Relaxed structures: BiSb3Te6

In BiSb3Te6, one Te atom in 18 (site 3 of 6) was replaced by Cl, Se or Br. All runs used one cell of 30 atoms, in which the atoms and the lattice relaxed.

BiSb3Te6 (C2), relaxed in PBEsol:
{"group": "C2", "cell": {"a": 7.562, "b": 22.455, "c": 4.411, "beta": 123.84}, "sites": [["Bi", "2b", 0, 0.5997, 0.5], ["Sb", "2b", 0, 0.1992, 0.5], ["Sb", "2b", 0, 0.3975, 0.5], ["Sb", "2b", 0, 0.8031, 0.5], ["Te", "2a", 0, 0.1065, 0], ["Te", "2a", 0, 0.3023, 0], ["Te", "2a", 0, 0.4971, 0], ["Te", "2a", 0, 0.6996, 0], ["Te", "2a", 0, 0.8949, 0], ["Te", "2b", 0, 0.0001, 0.5]]}

BiSb3Te6 (C2), relaxed in r2SCAN:
{"group": "C2", "cell": {"a": 7.706, "b": 23.11, "c": 4.405, "beta": 124.16}, "sites": [["Bi", "2b", 0, 0.5996, 0.5], ["Sb", "2b", 0, 0.1979, 0.5], ["Sb", "2b", 0, 0.397, 0.5], ["Sb", "2b", 0, 0.8045, 0.5], ["Te", "2a", 0, 0.1089, 0], ["Te", "2a", 0, 0.305, 0], ["Te", "2a", 0, 0.4974, 0], ["Te", "2a", 0, 0.6967, 0], ["Te", "2a", 0, 0.8927, 0], ["Te", "2b", 0, 0.0002, 0.5]]}

Cl substituting for Te (site 3 of 6) in BiSb3Te6 (C2), 1 in 18, relaxed in PBEsol:
30
Lattice="4.639 6.6231 0 7.6961 -5.5661 0 -2.3195 -3.3115 -11.887" pbc="T T T"
Te -0.236 -3.132 -11.861
Te 7.932 -2.434 -11.861
Te 3.646 -5.862 -11.805
Te 4.05 0.296 -11.805
Bi 5.718 -5.766 -9.55
Bi 1.978 0.2 -9.55
Bi 6.168 0.528 -9.476
Te 2.319 3.312 -9.417
Te 1.783 -2.947 -9.325
Te 5.913 -2.62 -9.325
Sb 3.848 -2.783 -7.153
Sb 7.996 -2.339 -7.197
Cl 0 0 -7.203
Sb 4.339 3.396 -7.197
Te 4.048 0.409 -7.148
Te 8.287 0.648 -7.148
Te 1.818 -2.947 -4.719
Te 5.878 -2.619 -4.719
Sb 6.168 0.528 -4.717
Sb 5.684 -5.769 -4.636
Sb 2.012 0.203 -4.636
Te 2.319 3.312 -4.624
Te 4.079 0.337 -2.575
Te 8.256 0.72 -2.575
Sb 3.848 -2.783 -2.51
Sb 7.926 -2.421 -2.423
Te 0 0 -2.421
Sb 4.409 3.478 -2.423
Te 2.319 3.312 -0.169
Te 6.168 0.528 -0.023

Se substituting for Te (site 3 of 6) in BiSb3Te6 (C2), 1 in 18, relaxed in PBEsol:
30
Lattice="4.4916 6.3367 0 8.686 -6.1257 0 -2.2458 -3.1684 -11.192" pbc="T T T"
Te -0.065 -3.133 -11.19
Te 8.751 -2.992 -11.19
Bi 6.589 0.106 -8.966
Bi 6.559 -6.165 -8.876
Bi 2.127 0.039 -8.876
Te 2.15 -3.091 -8.818
Te 6.535 -3.035 -8.818
Te 2.246 3.168 -8.79
Se 0 0 -6.772
Sb 4.343 -3.063 -6.736
Sb 8.725 -3.093 -6.729
Te 4.402 0.116 -6.724
Te 8.775 0.095 -6.724
Sb 4.452 3.304 -6.729
Sb 6.535 -6.167 -4.47
Sb 2.151 0.041 -4.47
Te 2.163 -3.096 -4.405
Te 6.523 -3.029 -4.405
Sb 6.589 0.106 -4.412
Te 2.246 3.168 -4.444
Te 0 0 -2.374
Te 4.34 0.07 -2.39
Te 8.838 0.141 -2.39
Sb 4.343 -3.063 -2.269
Sb 8.745 -2.992 -2.291
Sb 4.432 3.204 -2.291
Te 2.246 3.168 -0.061
Te 6.599 -3.019 -0.023
Te 6.589 0.106 -0.032
Te 6.579 3.23 -0.023

Se substituting for Te (site 3 of 6) in BiSb3Te6 (C2), 1 in 18, relaxed in r2SCAN:
30
Lattice="4.384 6.4201 0 8.6882 -6.3553 0 -2.192 -3.21 -11.6369" pbc="T T T"
Te 8.696 -3.278 -11.613
Te -0.008 -3.077 -11.613
Bi 6.536 0.032 -9.357
Bi 6.57 -6.368 -9.237
Bi 2.118 0.013 -9.237
Te 2.192 3.21 -9.171
Te 2.168 -3.189 -9.044
Te 6.52 -3.167 -9.044
Se 0 0 -7.344
Sb 8.714 -3.14 -7.054
Sb 4.358 3.205 -7.054
Sb 4.344 -3.178 -7.002
Te 8.717 -0.051 -7.028
Te 4.356 0.116 -7.028
Sb 6.536 0.032 -4.569
Sb 6.558 -6.349 -4.547
Te 2.164 -3.188 -4.533
Te 6.525 -3.167 -4.533
Sb 2.13 -0.006 -4.547
Te 2.192 3.21 -4.473
Te 4.28 0.011 -2.553
Te 8.792 0.054 -2.553
Sb 4.344 -3.178 -2.376
Sb 8.686 -3.175 -2.4
Te 0 0 -2.441
Sb 4.386 3.239 -2.4
Te 2.192 3.21 -0.05
Te 6.512 -3.024 -0.039
Te 6.536 0.032 -0.037
Te 6.56 3.089 -0.039

Br substituting for Te (site 3 of 6) in BiSb3Te6 (C2), 1 in 18, relaxed in PBEsol:
30
Lattice="4.6588 6.6342 0 7.7044 -5.5561 0 -2.3294 -3.3171 -11.9069" pbc="T T T"
Te 3.615 -5.866 -11.875
Te -0.246 -3.123 -11.883
Te 3.852 -2.778 -11.902
Te 7.95 -2.433 -11.883
Te 4.089 0.31 -11.875
Bi 5.665 -5.754 -9.61
Bi 2.04 0.198 -9.61
Bi 6.182 0.539 -9.495
Te 2.329 3.317 -9.422
Te 1.782 -2.947 -9.341
Te 5.922 -2.609 -9.341
Sb 3.852 -2.778 -7.172
Sb 8.003 -2.305 -7.207
Br 0 0 -7.168
Te 4.074 0.395 -7.16
Te 8.289 0.683 -7.16
Sb 4.361 3.383 -7.207
Te 1.811 -2.952 -4.726
Te 5.893 -2.604 -4.726
Sb 6.182 0.539 -4.713
Sb 5.649 -5.758 -4.614
Sb 2.055 0.202 -4.614
Te 2.329 3.317 -4.647
Sb 3.852 -2.778 -2.525
Te 4.11 0.35 -2.543
Te 8.253 0.728 -2.543
Sb 7.945 -2.412 -2.433
Te 0 0 -2.438
Sb 4.419 3.49 -2.433
Te 2.329 3.317 -0.152
